Trigonal NaTaAs2 from first principles

NaTaAs2 was derived from NaTaN2 (R-3m) by replacing N by As.

How was it computed?
Structure relaxed by r2SCAN in the program VASP. Also run on that structure: MS2 (GPAW). Relaxed separately: PBEsol (GPAW) and the machine-learned potential SevenNet-l3i5.

Computing times, on virtual CPUs of a shared Intel Xeon server
Method | k-points | One run
r2SCAN (VASP) | 12×12×12 | not given
r2SCAN (GPAW) | 12×12×12 | 21 min on 8 CPUs
PBEsol (GPAW) | 12×12×12 | 4.8 min on 8 CPUs
MS2 (GPAW) | 12×12×12 | 20 min on 8 CPUs
HSE06 (VASP) | 7×7×7 | not given
SevenNet-l3i5 | n/a | under 1 s on 1 CPU
One run is the wall time to compute the 4-atom cell from scratch, at fixed geometry with those k-points, plus any analysis of its bands, orbitals and charges, which differs between methods.

The cell's proportions changed by 23% as it relaxed. The Fermi velocity is from interpolated bands, which at times puts it 10 to 20% too low. The density of states is a broadened average over interpolated bands, and can be 20% or more from the value at the Fermi level itself.

What does the calculation predict?
Property | r2SCAN | PBEsol | SevenNet-l3i5 | MS2
Formation energy (eV/atom) | −0.533 | −0.386 | −0.451 | n/a
Volume per atom (Å³) | 21.03 | 20.26 | 21.44 | n/a
Bulk modulus (GPa) | n/a | n/a | 43 | n/a
Density of states at E_F (states/eV per atom) | 0.29 | 0.45 | n/a | 0.35
Mean Fermi velocity (10⁵ m/s) | 5.7 | 3.9 | n/a | 5.2

It has no band gap in r2SCAN, and the states at the Fermi level are mainly Ta d and As p.

What is known of its stability?
At 0 K, SevenNet-l3i5 finds a vibration that is very soft or unstable.

Where are the atoms?
The crystal is trigonal (R-3m). Its primitive cell in extended XYZ format, in Å:
4
Lattice="1.8129 3.14 0 -1.8129 3.14 0 0 -2.0933 7.3877" pbc="T T T"
As 0 4.187 1.583
As 0 0 5.805
Na 0 2.093 3.694
Ta 0 0 0